Relaxed structures from a DFT study of B on Ta's site in LiTaO3 (R3c)

They can include metastable forms and reference structures, such as a clean host or a free molecule. Learned potentials proposed many of the starting structures, and made any amorphous part.

A periodic cell (1 B, 16 Li, 48 O and 15 Ta atoms, charge +1, net moment 1 μB), relaxed in DD-RSH-CAM:
80
Lattice="5.1374 -8.8982 0 -5.1374 -8.8982 0 -5.1374 -2.9661 -9.201" pbc="T T T"
Li -2.587 -16.328 -9.19
Li -2.573 -7.456 -9.16
Li -5.135 -11.926 -9.14
Li -5.129 -3.145 -9.018
Ta -5.168 -14.842 -8.489
Ta -5.095 -5.962 -8.509
Ta -7.814 -10.426 -8.397
Ta -2.543 -10.378 -8.442
O -4.373 -4.507 -7.791
O -4.107 -16.062 -7.486
O -6.784 -15.067 -7.526
O -1.604 -15.034 -7.512
O -4.569 -13.292 -7.52
O -4.151 -10.668 -7.465
O -7.13 -8.881 -7.493
O -1.969 -8.816 -7.538
O -4.131 -7.299 -7.52
O -4.31 -19.444 -7.376
O -6.762 -11.673 -7.424
O -1.362 -11.489 -7.308
Li -2.574 -13.338 -6.957
Li -2.661 -4.497 -6.989
Li -5.136 -8.943 -6.88
Li -5.158 -17.565 -6.823
B -0.244 -11.015 -6.504
Ta -2.495 -16.287 -6.209
Ta -5.159 -11.904 -6.164
Ta -2.615 -7.415 -6.186
O 0.337 -12.25 -5.662
O -0.605 -10.15 -5.443
O -3.569 -17.477 -5.182
O -2.971 -14.668 -5.227
O -6.188 -13.167 -5.16
O -3.497 -12.153 -5.196
O -5.741 -10.356 -5.211
O -3.571 -8.712 -5.19
O -6.04 -7.667 -5.216
O -0.97 -7.574 -5.218
O -3.223 -5.849 -5.239
O -3.632 -3.111 -5.213
Li -2.502 -10.422 -4.673
Li -2.574 -19.14 -4.554
Li -0.05 -6.009 -4.567
Li -5.027 -6.135 -4.436
Ta -5.14 -8.951 -3.869
Ta -0.034 -8.908 -3.939
Ta -2.551 -4.582 -3.805
Ta -2.768 -13.373 -3.747
O -1.925 -11.847 -3
O 0.999 -10.18 -2.961
O -1.645 -9.182 -2.956
O -2.03 -2.972 -2.954
O -1.651 -18.058 -2.931
O -1.582 -14.615 -2.919
O -4.326 -13.606 -2.871
O 0.899 -13.623 -2.942
O -4.142 -10.226 -2.9
O -4.555 -7.391 -2.913
O 0.563 -7.378 -2.916
O -1.628 -5.859 -2.85
Li -0.006 -11.884 -2.327
Li 2.546 -7.456 -2.325
Li -2.643 -7.534 -2.242
Li -0.086 -2.979 -2.207
Ta -0.026 -14.865 -1.553
Ta -2.585 -10.419 -1.589
Ta 2.541 -10.416 -1.587
Ta -0.068 -6.064 -1.468
O -3.568 -11.803 -0.743
O -0.961 -1.813 -0.689
O -1.039 -16.149 -0.606
O -0.622 -13.336 -0.596
O 1.515 -11.696 -0.639
O -0.957 -10.632 -0.625
O -3.179 -8.891 -0.594
O -3.552 -6.209 -0.569
O 1.604 -6.23 -0.575
O -0.673 -4.507 -0.636
O 2.013 -8.921 -0.517
O -1.056 -7.309 -0.497

A periodic cell (1 B, 16 Li, 48 O and 15 Ta atoms), relaxed in DD-RSH-CAM:
80
Lattice="5.1374 -8.8982 0 -5.1374 -8.8982 0 -5.1374 -2.9661 -9.201" pbc="T T T"
Li -2.656 -16.377 -9.167
Li -5.192 -11.895 -9.186
Li -2.562 -7.426 -9.193
Li -0.149 -11.983 -8.729
Ta -5.138 -14.833 -8.471
Ta -2.664 -10.357 -8.531
Ta -5.2 -6.045 -8.528
Ta -7.782 -10.431 -8.389
O -1.748 -11.671 -7.792
O -1.985 -8.83 -7.552
O -4.116 -16.09 -7.475
O -6.759 -15.06 -7.511
O -4.535 -13.276 -7.541
O -6.684 -11.68 -7.478
O -4.277 -10.564 -7.518
O -7.145 -8.859 -7.494
O -4.147 -7.252 -7.503
O -1.602 -15.016 -7.448
O -4.562 -4.419 -7.416
O -4.124 -19.664 -7.226
Li -2.338 -13.183 -6.945
Li -0.132 -9.079 -6.829
Li -5.18 -8.928 -6.847
Li -2.629 -4.452 -6.839
O -0.088 -12.767 -6.284
Ta -2.559 -16.295 -6.161
Ta -5.103 -11.884 -6.208
Ta -2.583 -7.44 -6.207
B 0.603 -11.468 -5.94
O -3.396 -12.126 -5.26
O -0.953 -7.781 -5.26
O -3.127 -5.856 -5.252
O -3.09 -14.727 -5.179
O -6.096 -13.145 -5.191
O -0.297 -10.539 -5.228
O -5.683 -10.356 -5.192
O -3.568 -8.704 -5.192
O -6.059 -7.658 -5.218
O -3.377 -2.978 -5.173
O -3.53 -17.54 -5.127
Li -2.381 -10.537 -4.733
Li -0.203 -6.058 -4.567
Li -7.602 -10.323 -4.518
Li -4.959 -6.069 -4.541
Ta 0.015 -9.015 -3.921
Ta -5.127 -8.923 -3.873
Ta -2.605 -4.334 -3.926
Ta -2.798 -13.349 -3.772
O -1.562 -14.548 -2.99
O 0.923 -13.555 -2.975
O -1.632 -9.204 -2.956
O -1.621 -18.04 -2.922
O -1.995 -11.839 -2.936
O 1.015 -10.211 -2.867
O 0.505 -7.37 -2.945
O -4.523 -7.341 -2.945
O -1.618 -5.706 -2.922
O -1.943 -2.908 -2.864
O -4.336 -13.49 -2.846
O -4.158 -10.191 -2.85
Li -2.62 -7.413 -2.366
Li -0.046 -11.889 -2.293
Li 2.512 -7.442 -2.269
Li -0.099 -2.877 -2.241
Ta -0.032 -14.829 -1.601
Ta -2.587 -10.366 -1.564
Ta -0.128 -6.03 -1.589
Ta 2.549 -10.357 -1.536
O -1.138 -16.028 -0.722
O 1.844 -8.797 -0.735
O 1.531 -6.095 -0.708
O -0.591 -13.267 -0.643
O 1.569 -11.663 -0.574
O -0.962 -10.617 -0.616
O -3.181 -8.874 -0.555
O -1.093 -7.255 -0.57
O -0.706 -4.445 -0.552
O -0.956 -1.721 -0.575
O -3.603 -11.652 -0.546
O -3.616 -6.22 -0.518

A periodic cell (1 B, 16 Li, 48 O and 15 Ta atoms, charge -1, net moment 1 μB), relaxed in DD-RSH-CAM:
80
Lattice="5.1374 -8.8982 0 -5.1374 -8.8982 0 -5.1374 -2.9661 -9.201" pbc="T T T"
Li -0.012 -11.808 -8.652
Ta -5.182 -6.103 -8.609
Ta -5.135 -14.817 -8.479
Ta -2.57 -10.443 -8.496
Ta -7.747 -10.342 -8.488
O -4.282 -4.481 -7.785
O -4.174 -19.342 -7.662
O -1.668 -11.736 -7.672
O -7.039 -8.775 -7.56
O -4.13 -7.292 -7.552
O -4.06 -16.057 -7.524
O -6.741 -15.104 -7.514
O -1.52 -14.983 -7.462
O -4.565 -13.284 -7.522
O -6.715 -11.629 -7.498
O -4.245 -10.592 -7.542
O -1.97 -8.888 -7.516
Li -5.143 -8.925 -6.896
Li -2.318 -13.242 -6.806
Li -0.093 -9.185 -6.845
Li -2.64 -4.303 -6.788
Ta -2.552 -16.328 -6.206
Ta -5.143 -11.836 -6.229
Ta -2.578 -7.446 -6.225
O -3.063 -14.731 -5.251
O -6.253 -13.085 -5.263
O -0.955 -7.772 -5.253
O -3.182 -5.894 -5.257
O -3.564 -17.594 -5.224
O -3.521 -12.085 -5.23
O -5.754 -10.323 -5.224
O -3.581 -8.721 -5.222
O -6.066 -7.637 -5.216
O -0.852 -12.943 -5.061
O 1.365 -12.059 -5.072
B 0.002 -11.863 -5.093
O -0.514 -10.575 -5.044
Li -2.536 -10.436 -4.661
Li -2.617 -1.529 -4.661
Li 0.003 -14.773 -4.634
Li -0.014 -5.911 -4.594
Ta -2.555 -13.319 -3.887
Ta -0.002 -8.956 -3.9
Ta -5.138 -8.896 -3.894
Ta -2.608 -4.451 -3.895
O -4.203 -13.551 -2.977
O 0.63 -7.374 -2.988
O -1.559 -5.742 -2.988
O -1.617 -18.023 -2.917
O -1.554 -14.621 -2.928
O 0.939 -13.58 -2.899
O -1.972 -11.812 -2.879
O -4.129 -10.185 -2.913
O 1.015 -10.186 -2.894
O -1.614 -9.126 -2.921
O -4.521 -7.368 -2.932
O -1.972 -2.923 -2.948
Li -5.167 -11.861 -2.399
Li -2.545 -16.315 -2.272
Li -2.57 -7.395 -2.265
Li -0.007 -11.88 -2.162
Ta 0.034 -6.009 -1.656
Ta -0.001 -14.85 -1.59
Ta -2.582 -10.361 -1.581
Ta 2.58 -10.368 -1.59
O 1.904 -8.829 -0.701
O -0.973 -7.234 -0.69
O -3.462 -6.128 -0.707
O 1.626 -6.12 -0.693
O -0.656 -4.446 -0.687
O -1.042 -16.092 -0.641
O -0.588 -13.302 -0.62
O -3.574 -11.682 -0.613
O 1.548 -11.663 -0.629
O -0.948 -10.615 -0.616
O -3.129 -8.826 -0.636
O -0.962 -1.782 -0.637
Li 2.493 -13.376 -0.078
Li -2.515 -13.402 -0.015
Li -0.032 -8.884 -0.015

A periodic cell (1 B, 16 Li, 48 O and 15 Ta atoms, charge -1, net moment 1 μB), relaxed in DD-RSH-CAM:
80
Lattice="5.1374 -8.8982 0 -5.1374 -8.8982 0 -5.1374 -2.9661 -9.201" pbc="T T T"
Li -0.048 -11.892 -8.696
Ta -7.549 -10.347 -8.604
Ta -5.154 -14.833 -8.475
Ta -2.591 -10.438 -8.483
Ta -5.085 -5.899 -8.496
O -4.255 -19.271 -7.789
O -1.699 -11.726 -7.651
O -4.418 -4.467 -7.676
O -4.287 -10.604 -7.559
O -7.028 -8.826 -7.563
O -4.104 -16.088 -7.503
O -6.758 -15.087 -7.507
O -1.591 -15.066 -7.52
O -4.598 -13.279 -7.526
O -6.8 -11.626 -7.461
O -1.979 -8.877 -7.522
O -4.113 -7.277 -7.541
Li -5.12 -8.895 -6.899
Li -2.265 -13.295 -6.832
Li -0.091 -9.026 -6.814
Li -2.764 -4.319 -6.813
Ta -2.536 -16.312 -6.226
Ta -5.13 -11.853 -6.201
Ta -2.596 -7.439 -6.226
O -3.056 -14.731 -5.261
O -0.946 -7.778 -5.271
O -3.563 -17.607 -5.247
O -6.24 -13.092 -5.242
O -3.522 -12.08 -5.218
O -5.757 -10.327 -5.221
O -3.586 -8.724 -5.221
O -6.062 -7.638 -5.222
O -3.181 -5.895 -5.233
O -0.858 -12.947 -5.053
O 1.37 -12.077 -5.065
B 0.007 -11.866 -5.104
O -0.489 -10.58 -5.082
Li -2.495 -10.403 -4.661
Li -5.118 -5.881 -4.669
Li 2.526 -10.416 -4.637
Li -0.015 -5.96 -4.611
Ta -2.521 -13.324 -3.897
Ta -5.144 -8.901 -3.889
Ta 0.024 -8.933 -3.895
Ta -2.607 -4.455 -3.879
O -4.205 -13.567 -2.989
O -1.615 -9.156 -2.956
O 0.616 -7.371 -2.996
O -1.568 -5.767 -2.978
O -1.625 -18.024 -2.924
O -1.553 -14.627 -2.923
O 0.949 -13.59 -2.866
O -1.95 -11.822 -2.898
O -4.129 -10.186 -2.914
O 1.023 -10.196 -2.895
O -4.521 -7.374 -2.918
O -1.97 -2.92 -2.941
Li -2.555 -7.451 -2.388
Li 2.547 -7.428 -2.265
Li -0.015 -2.955 -2.285
Li 0.009 -11.869 -2.177
Ta 0.043 -5.874 -1.653
Ta -0.014 -14.863 -1.577
Ta -2.58 -10.387 -1.593
Ta 2.579 -10.379 -1.585
O -3.573 -11.738 -0.696
O -3.102 -8.835 -0.655
O 1.908 -8.828 -0.704
O -0.967 -7.253 -0.68
O 1.623 -6.128 -0.702
O -0.645 -4.428 -0.704
O -1.058 -16.104 -0.634
O -0.601 -13.312 -0.612
O 1.549 -11.657 -0.611
O -0.943 -10.627 -0.626
O -3.501 -6.152 -0.616
O -0.948 -1.749 -0.639
Li 0.058 -8.952 -0.079
Li 2.594 -13.289 -0.016
Li 2.573 -4.498 -0.009

A periodic cell (16 Li, 48 O and 16 Ta atoms), relaxed in DD-RSH-CAM:
80
Lattice="5.1374 -8.8982 0 -5.1374 -8.8982 0 -5.1374 -2.9661 -9.201" pbc="T T T"
Li -2.574 -16.312 -9.195
Li -5.14 -11.877 -9.185
Li -2.561 -7.416 -9.187
Ta -5.142 -14.835 -8.501
Ta -7.715 -10.387 -8.497
Ta -2.572 -10.389 -8.499
Ta -5.141 -5.931 -8.497
O -4.201 -19.504 -7.533
O -4.12 -16.115 -7.535
O -6.765 -15.07 -7.539
O -1.622 -15.06 -7.532
O -4.534 -13.3 -7.539
O -6.699 -11.667 -7.527
O -1.56 -11.675 -7.527
O -4.199 -10.612 -7.534
O -7.095 -8.853 -7.535
O -1.964 -8.857 -7.535
O -4.129 -7.223 -7.527
O -4.522 -4.402 -7.537
Li -5.14 -8.905 -6.956
Li -5.14 -17.791 -6.906
Li -2.585 -13.354 -6.901
Li -2.566 -4.464 -6.903
Ta -2.566 -16.32 -6.201
Ta -5.137 -11.868 -6.2
Ta -0.002 -11.87 -6.202
Ta -2.572 -7.423 -6.2
O -3.583 -17.601 -5.231
O -3.173 -14.781 -5.242
O -6.152 -13.153 -5.234
O -1.01 -13.153 -5.225
O -3.513 -12.093 -5.233
O -5.748 -10.341 -5.228
O -0.605 -10.338 -5.232
O -3.578 -8.704 -5.22
O -0.945 -7.651 -5.236
O -6.087 -7.645 -5.223
O -3.175 -5.885 -5.24
O -3.513 -3.194 -5.226
Li -7.698 -10.372 -4.611
Li -2.583 -10.387 -4.604
Li -5.128 -5.951 -4.601
Li 0.003 -5.936 -4.558
Ta -2.57 -13.355 -3.901
Ta -5.141 -8.904 -3.899
Ta -0.01 -8.902 -3.902
Ta -2.571 -4.449 -3.903
O -1.628 -18.021 -2.928
O -1.553 -14.637 -2.931
O -4.191 -13.589 -2.936
O 0.945 -13.579 -2.933
O -1.96 -11.821 -2.935
O -4.136 -10.191 -2.919
O 1.011 -10.186 -2.93
O -1.631 -9.133 -2.936
O -4.525 -7.376 -2.929
O 0.599 -7.369 -2.937
O -1.549 -5.731 -2.933
O -1.958 -2.92 -2.934
Li -0.003 -11.874 -2.322
Li -2.582 -7.426 -2.307
Li 2.574 -7.429 -2.299
Li -0.012 -2.967 -2.29
Ta 0.002 -14.835 -1.599
Ta -2.569 -10.39 -1.6
Ta 2.564 -10.386 -1.601
Ta -0.002 -5.939 -1.602
O -1.016 -16.121 -0.63
O -0.609 -13.303 -0.636
O -3.581 -11.671 -0.627
O 1.551 -11.67 -0.633
O -0.949 -10.61 -0.626
O -3.176 -8.852 -0.636
O 1.961 -8.854 -0.635
O -1.02 -7.215 -0.628
O -3.517 -6.161 -0.628
O 1.62 -6.169 -0.628
O -0.601 -4.399 -0.639
O -0.947 -1.715 -0.63
Li -5.138 -8.903 -0.046

A periodic cell (1 B, 16 Li, 48 O and 15 Ta atoms, charge +3, net moment 1 μB), relaxed in HSE06:
80
Lattice="5.1374 -8.8982 0 -5.1374 -8.8982 0 -5.1374 -2.9661 -9.201" pbc="T T T"
Li -2.574 -16.329 -9.124
Li -7.653 -16.244 -9.147
Li -5.058 -11.865 -9.13
Ta -5.089 -14.804 -8.484
Ta -7.683 -10.397 -8.494
Ta -2.489 -10.371 -8.478
Ta -5.138 -5.895 -8.495
B 0.06 -11.855 -7.571
O -1.311 -11.706 -7.625
O -4.527 -4.217 -7.592
O -4.27 -19.639 -7.544
O -6.702 -15.054 -7.458
O -1.588 -14.996 -7.462
O -6.721 -11.678 -7.459
O -4.09 -10.665 -7.471
O -7.123 -8.859 -7.476
O -1.889 -8.877 -7.452
O -4.085 -7.134 -7.474
O -4.109 -16.089 -7.444
O -4.505 -13.323 -7.421
Li -5.056 -17.818 -6.952
Li -7.703 -13.373 -7.018
Li -5.107 -8.891 -6.879
Li -2.428 -13.258 -6.824
Ta -2.519 -16.302 -6.173
Ta -5.142 -11.827 -6.157
Ta -2.549 -7.408 -6.179
Li -5.089 -14.804 -5.454
O -3.587 -17.602 -5.195
O -3.107 -14.724 -5.19
O -6.214 -13.134 -5.193
O -5.762 -10.285 -5.225
O -3.55 -8.712 -5.215
O -0.903 -7.678 -5.182
O -6.034 -7.583 -5.197
O -3.149 -5.816 -5.206
O -0.945 -12.971 -5.119
O -3.568 -12.091 -5.105
O -0.782 -10.732 -5.06
O -0.16 -11.855 -4.972
Li 0.062 -14.721 -4.559
Li -2.708 -10.428 -4.477
Li -2.473 -19.078 -4.428
Ta -5.095 -8.849 -3.915
Ta -2.708 -13.359 -3.761
Ta 0.095 -8.726 -3.773
Ta -2.404 -4.647 -3.746
O 0.975 -13.569 -2.963
O 1.053 -10.188 -2.954
O -1.993 -2.946 -2.997
O -1.57 -18.02 -2.886
O -1.554 -14.6 -2.9
O -1.955 -11.822 -2.87
O -4.102 -10.13 -2.869
O -1.551 -9.125 -2.918
O -4.495 -7.373 -2.862
O -4.266 -13.512 -2.758
O 0.748 -7.349 -2.758
O -1.543 -5.89 -2.745
Li -2.414 -16.306 -2.254
Li 0.046 -11.868 -2.316
Li -5.17 -11.749 -2.319
Li -2.588 -7.534 -2.241
Ta 0.033 -14.762 -1.577
Ta -2.491 -10.398 -1.565
Ta 2.547 -10.395 -1.586
Ta 0.06 -5.923 -1.421
Li -5.104 -8.892 -1.065
O -1 -16.105 -0.672
O -3.138 -8.804 -0.671
O -0.901 -1.75 -0.704
O -0.61 -13.263 -0.603
O 1.592 -11.709 -0.604
O -0.877 -10.553 -0.569
O 1.997 -8.873 -0.582
O -3.507 -6.124 -0.551
O -3.525 -11.636 -0.546
O -0.944 -7.246 -0.486
O 1.692 -6.11 -0.489
O -0.625 -4.416 -0.49

A periodic cell (1 B, 16 Li, 48 O and 15 Ta atoms, charge -2), relaxed in HSE06:
80
Lattice="5.1374 -8.8982 0 -5.1374 -8.8982 0 -5.1374 -2.9661 -9.201" pbc="T T T"
Ta -5.14 -14.832 -8.483
Li -0.001 -11.864 -8.506
Ta -7.75 -10.36 -8.495
Ta -2.572 -10.432 -8.494
Ta -5.092 -5.909 -8.498
O -4.398 -4.496 -7.651
O -4.18 -19.358 -7.648
O -1.691 -11.732 -7.644
O -4.262 -10.578 -7.554
O -7.03 -8.81 -7.557
O -4.117 -7.301 -7.551
O -4.109 -16.105 -7.519
O -6.761 -15.077 -7.526
O -1.599 -15.033 -7.516
O -4.547 -13.292 -7.533
O -6.731 -11.665 -7.506
O -1.941 -8.886 -7.52
Li -5.138 -8.902 -6.938
Li -2.236 -13.278 -6.781
Li -0.093 -9.198 -6.794
Li -2.773 -4.241 -6.797
Ta -2.545 -16.321 -6.237
Ta -5.142 -11.85 -6.233
Ta -2.582 -7.437 -6.235
O -3.081 -14.731 -5.266
O -6.23 -13.11 -5.257
O -0.94 -7.746 -5.261
O -3.554 -17.61 -5.235
O -3.517 -12.067 -5.233
O -5.778 -10.326 -5.236
O -3.569 -8.74 -5.23
O -6.054 -7.619 -5.23
O -3.192 -5.903 -5.242
O -0.855 -12.956 -5.096
O 1.38 -12.058 -5.091
B 0.004 -11.863 -5.136
O -0.513 -10.571 -5.093
Li 0.011 -14.75 -4.659
Li 2.498 -10.419 -4.657
Li -2.499 -10.431 -4.65
Li -0.002 -5.935 -4.532
Ta -2.556 -13.324 -3.897
Ta -5.141 -8.901 -3.91
Ta 0.015 -8.923 -3.898
Ta -2.598 -4.451 -3.895
O -4.208 -13.559 -2.996
O 0.636 -7.367 -2.998
O -1.563 -5.764 -2.993
O -1.954 -2.919 -2.951
O -1.63 -18.003 -2.931
O -1.555 -14.635 -2.941
O 0.936 -13.569 -2.907
O -1.942 -11.812 -2.913
O -4.14 -10.202 -2.927
O 1.013 -10.2 -2.903
O -1.625 -9.127 -2.948
O -4.503 -7.374 -2.936
Li -2.544 -7.419 -2.266
Li 2.553 -7.397 -2.263
Li -0.013 -2.991 -2.267
Li 0 -11.87 -2.171
Ta 0.01 -14.86 -1.591
Ta -2.591 -10.38 -1.597
Ta 2.587 -10.368 -1.592
Ta 0.001 -5.934 -1.598
O -3.565 -11.748 -0.702
O -3.144 -8.841 -0.651
O 1.893 -8.827 -0.705
O -0.972 -7.257 -0.692
O -3.453 -6.115 -0.699
O 1.638 -6.114 -0.698
O -0.657 -4.422 -0.701
O -1.034 -16.105 -0.645
O -0.606 -13.303 -0.635
O 1.56 -11.672 -0.629
O -0.943 -10.611 -0.631
O -0.943 -1.742 -0.647
Li -2.554 -13.388 -0.034
Li -0.031 -8.893 -0.033
Li -2.537 -4.426 -0.032

A periodic cell (1 B, 16 Li, 48 O and 15 Ta atoms, charge +3, net moment 1 μB), relaxed in DD-RSH-CAM:
80
Lattice="5.1374 -8.8982 0 -5.1374 -8.8982 0 -5.1374 -2.9661 -9.201" pbc="T T T"
Li -7.648 -16.233 -9.156
Li -2.58 -16.332 -9.129
Li -5.052 -11.869 -9.135
Ta -5.091 -14.801 -8.482
Ta -7.678 -10.398 -8.499
Ta -2.489 -10.371 -8.478
Ta -5.136 -5.89 -8.495
O -4.262 -19.647 -7.562
B 0.061 -11.849 -7.586
O -1.3 -11.686 -7.635
O -4.542 -4.209 -7.611
O -6.696 -15.068 -7.458
O -1.578 -15.005 -7.463
O -6.718 -11.665 -7.461
O -4.076 -10.685 -7.467
O -7.146 -8.857 -7.477
O -1.897 -8.882 -7.45
O -4.075 -7.111 -7.472
O -4.101 -16.068 -7.446
O -4.522 -13.321 -7.422
Li -5.054 -17.807 -6.97
Li -7.696 -13.374 -7.048
Li -5.11 -8.891 -6.872
Li -2.429 -13.267 -6.837
Ta -2.517 -16.297 -6.177
Ta -5.147 -11.83 -6.158
Ta -2.547 -7.413 -6.183
Li -5.086 -14.8 -5.473
O -3.596 -17.573 -5.189
O -3.097 -14.725 -5.191
O -6.224 -13.126 -5.195
O -5.744 -10.285 -5.227
O -3.559 -8.698 -5.218
O -0.908 -7.69 -5.181
O -6.045 -7.603 -5.2
O -3.122 -5.835 -5.187
O -0.981 -12.989 -5.119
O -3.596 -12.11 -5.091
O -0.819 -10.786 -5.036
O -0.205 -11.882 -4.938
Li 0.074 -14.729 -4.542
Li -2.736 -10.453 -4.482
Li -2.464 -19.041 -4.424
Ta -5.091 -8.85 -3.918
Ta -2.699 -13.37 -3.761
Ta 0.1 -8.711 -3.762
Ta -2.397 -4.645 -3.742
O 0.985 -13.594 -2.964
O 1.066 -10.164 -2.958
O -2.005 -2.953 -2.986
O -1.56 -18.035 -2.894
O -1.55 -14.595 -2.89
O -1.979 -11.824 -2.869
O -4.093 -10.116 -2.872
O -1.536 -9.132 -2.915
O -4.515 -7.377 -2.858
O -4.245 -13.528 -2.744
O 0.739 -7.347 -2.742
O -1.532 -5.869 -2.734
Li -2.397 -16.313 -2.255
Li 0.049 -11.873 -2.316
Li -5.164 -11.735 -2.321
Li -2.595 -7.54 -2.247
Ta 0.028 -14.764 -1.571
Ta -2.488 -10.394 -1.567
Ta 2.553 -10.392 -1.589
Ta 0.068 -5.911 -1.414
Li -5.1 -8.887 -1.068
O -1.009 -16.097 -0.678
O -3.121 -8.796 -0.682
O -0.903 -1.761 -0.711
O -0.592 -13.259 -0.604
O 1.582 -11.688 -0.605
O -0.884 -10.564 -0.569
O 2.018 -8.876 -0.582
O -3.516 -6.134 -0.553
O -3.527 -11.613 -0.543
O -0.947 -7.226 -0.477
O 1.682 -6.12 -0.474
O -0.605 -4.411 -0.482

A periodic cell (1 B, 16 Li, 48 O and 15 Ta atoms, charge -2), relaxed in DD-RSH-CAM:
80
Lattice="5.1374 -8.8982 0 -5.1374 -8.8982 0 -5.1374 -2.9661 -9.201" pbc="T T T"
Ta -5.141 -14.83 -8.484
Li -0.001 -11.865 -8.503
Ta -7.748 -10.353 -8.506
Ta -2.579 -10.439 -8.504
Ta -5.084 -5.911 -8.504
O -4.181 -19.341 -7.67
O -1.706 -11.742 -7.665
O -4.383 -4.504 -7.674
O -4.261 -10.586 -7.553
O -7.037 -8.807 -7.557
O -4.111 -7.297 -7.552
O -4.086 -16.075 -7.518
O -6.745 -15.111 -7.523
O -1.575 -15.05 -7.507
O -4.583 -13.289 -7.53
O -6.728 -11.635 -7.498
O -1.969 -8.898 -7.512
Li -5.139 -8.902 -6.941
Li -2.251 -13.276 -6.809
Li -0.085 -9.187 -6.823
Li -2.767 -4.253 -6.826
Ta -2.536 -16.321 -6.237
Ta -5.146 -11.842 -6.237
Ta -2.588 -7.443 -6.237
O -3.048 -14.728 -5.264
O -6.251 -13.08 -5.256
O -0.955 -7.778 -5.259
O -3.566 -17.599 -5.24
O -3.521 -12.084 -5.237
O -5.758 -10.325 -5.228
O -3.581 -8.724 -5.224
O -6.062 -7.637 -5.223
O -3.177 -5.899 -5.245
O -0.846 -12.948 -5.057
O 1.368 -12.055 -5.053
B 0.004 -11.864 -5.089
O -0.51 -10.583 -5.055
Li 0.016 -14.758 -4.664
Li -2.509 -10.432 -4.653
Li 2.502 -10.41 -4.662
Li -0.001 -5.934 -4.541
Ta -2.555 -13.325 -3.898
Ta -5.141 -8.898 -3.902
Ta 0.016 -8.923 -3.897
Ta -2.599 -4.452 -3.897
O -4.204 -13.569 -2.995
O 0.625 -7.365 -2.997
O -1.556 -5.754 -2.993
O -1.619 -18.02 -2.925
O -1.552 -14.62 -2.93
O 0.942 -13.585 -2.902
O -1.958 -11.81 -2.91
O -4.13 -10.187 -2.923
O 1.024 -10.188 -2.901
O -1.612 -9.138 -2.938
O -4.521 -7.375 -2.93
O -1.969 -2.926 -2.939
Li -2.54 -7.416 -2.274
Li 2.549 -7.396 -2.27
Li -0.012 -2.994 -2.275
Li 0 -11.87 -2.174
Ta 0.01 -14.856 -1.594
Ta -2.586 -10.381 -1.596
Ta 2.582 -10.369 -1.593
Ta 0.001 -5.935 -1.605
O -3.571 -11.744 -0.71
O 1.898 -8.825 -0.711
O -0.978 -7.242 -0.693
O -3.454 -6.121 -0.705
O 1.629 -6.127 -0.697
O -0.64 -4.424 -0.699
O -1.048 -16.078 -0.64
O -0.589 -13.302 -0.633
O 1.549 -11.659 -0.628
O -0.949 -10.627 -0.629
O -3.115 -8.841 -0.648
O -0.959 -1.769 -0.643
Li -2.555 -13.401 -0.045
Li -0.043 -8.884 -0.044
Li -2.524 -4.42 -0.043

A periodic cell (1 B, 16 Li, 48 O and 15 Ta atoms, charge +1, atomic moments summing to 0.9 μB), relaxed in r2SCAN:
80
Lattice="5.1374 -8.8982 0 -5.1374 -8.8982 0 -5.1374 -2.9661 -9.201" pbc="T T T"
Li -5.111 -11.875 -9.177
Li -7.66 -16.284 -9.131
Li -7.666 -7.402 -9.149
Li -10.139 -11.797 -9.019
Ta -5.12 -14.854 -8.493
Ta -7.711 -10.339 -8.5
Ta -5.15 -5.909 -8.451
Ta -2.47 -10.453 -8.397
O -4.215 -19.337 -7.748
O -4.121 -16.162 -7.525
O -6.776 -15.069 -7.522
O -1.672 -15.055 -7.542
O -4.554 -13.311 -7.504
O -6.74 -11.696 -7.514
O -4.164 -10.611 -7.492
O -6.999 -8.823 -7.531
O -4.113 -7.198 -7.475
O -1.539 -11.816 -7.375
O -1.892 -8.897 -7.442
O -4.721 -4.331 -7.313
Li -5.067 -17.846 -6.922
Li -5.096 -8.882 -6.871
Li -2.599 -4.457 -6.944
Li -2.736 -13.46 -6.826
B -0.568 -12.49 -6.493
Ta -2.546 -16.351 -6.191
Ta -5.193 -11.826 -6.209
Ta -2.536 -7.411 -6.168
O 0.228 -11.376 -5.665
O -1.127 -13.251 -5.421
O -3.581 -17.683 -5.241
O -3.24 -14.827 -5.234
O -6.324 -13.09 -5.233
O -3.596 -12.118 -5.188
O -0.635 -10.45 -5.201
O -5.783 -10.291 -5.23
O -3.556 -8.727 -5.213
O -6.058 -7.607 -5.197
O -0.9 -7.646 -5.174
O -3.187 -5.832 -5.218
Li -5.063 -14.828 -4.55
Li 0.002 -14.76 -4.646
Li -2.651 -10.446 -4.555
Li -2.474 -19.128 -4.445
Ta -2.541 -13.367 -3.935
Ta -5.1 -8.879 -3.872
Ta 0.094 -8.823 -3.816
Ta -2.465 -4.613 -3.756
O -1.515 -14.661 -2.955
O 0.922 -13.516 -2.995
O -1.918 -11.83 -2.964
O -1.582 -9.14 -2.961
O -1.942 -2.945 -2.951
O -1.617 -18.017 -2.913
O -4.179 -13.593 -2.917
O -4.105 -10.226 -2.93
O 1.053 -10.229 -2.936
O -4.448 -7.364 -2.915
O 0.768 -7.369 -2.855
O -1.482 -5.869 -2.876
Li -5.105 -11.871 -2.309
Li 0.016 -11.855 -2.309
Li -2.445 -16.316 -2.227
Li -2.521 -7.481 -2.202
Ta 0.035 -14.833 -1.59
Ta -2.533 -10.391 -1.592
Ta 2.605 -10.391 -1.559
Ta 0.139 -5.929 -1.473
O -3.13 -8.822 -0.687
O -3.404 -6.074 -0.723
O -0.969 -16.147 -0.599
O -0.625 -13.302 -0.638
O 1.599 -11.704 -0.603
O -0.886 -10.603 -0.642
O 1.988 -8.867 -0.573
O -0.898 -7.256 -0.633
O -0.58 -4.387 -0.587
O -0.884 -1.687 -0.612
O -3.539 -11.632 -0.521
O 1.738 -6.141 -0.503
